Computed properties of Na3Li3Cl4Br2 (C2/m)

This crystal was built from Li3Cl2Br (Immm; itself made from LiCl by substitution) by replacing 50% of the Li by Na in an ordered pattern.

We optimised the atoms and lattice with plane-wave PBEsol in VASP, keeping the symmetry. We then ran G0W0@PBE (VASP) on the result. For comparison we relaxed it with the machine-learned potential PET-MAD-S 1.6.

Computing times, on virtual CPUs of a shared Intel Xeon server
Method | k-points | One run
PBEsol (VASP) | 5×5×4 | not given
r2SCAN+D3(BJ) (VASP) | 5×5×4 | not given
HSE06@PBE (GPAW) | 3×3×2 | 89 s on 2 CPUs
G0W0@PBE (VASP) | 2×2×2 | not given
PET-MAD-S 1.6 | n/a | under 1 s on 1 CPU
One run is the wall time to compute the 12-atom cell from scratch, at fixed geometry with those k-points, plus any analysis of its bands, orbitals and charges, which differs between methods.

The G0W0@PBE gap is rough, as its k-mesh is coarse. The formation energy's elemental references include the Br2 molecule.

data_Na3Li3Cl4Br2
_symmetry_space_group_name_H-M 'C2/m'
_symmetry_Int_Tables_number 12
_cell_length_a 6.684
_cell_length_b 11.671
_cell_length_c 6.652
_cell_angle_alpha 90
_cell_angle_beta 108.62
_cell_angle_gamma 90
loop_
_atom_site_label
_atom_site_fract_x
_atom_site_fract_y
_atom_site_fract_z
Na1 0 0 0
Li1 0 0.5 0.5
Li2 0 0.32 0
Na2 0 0.1732 0.5
Cl1 0.2544 0.169 0.2343
Br1 0.7215 0 0.2521

Na has 2 Br at 2.88 and 4 Cl at 2.71 to 2.82 Å; Li has 2 Br at 2.54 to 2.80 and 4 Cl at 2.60 to 2.80 Å.

At 0 K, PBEsol finds it unstable, with imaginary vibration at the zone centre (down to 79i cm⁻¹).

Property | Method and value
Band gap (eV) | PBEsol gives 4.79, G0W0@PBE gives 7.56
Formation energy (eV/atom) | PBEsol gives −1.771, PET-MAD-S 1.6 gives −1.998
Volume per atom (Å³) | PBEsol gives 20.49, PET-MAD-S 1.6 gives 20.83
Bulk modulus (GPa) | PBEsol gives 27, PET-MAD-S 1.6 gives 28
Harmonic-mean electron mass (m_e) | PBEsol gives 0.381
Long-wavelength refractive index | PBEsol gives 1.71

In PBEsol the gap is nearly direct in this ordered cell; the valence edge is mainly Br p.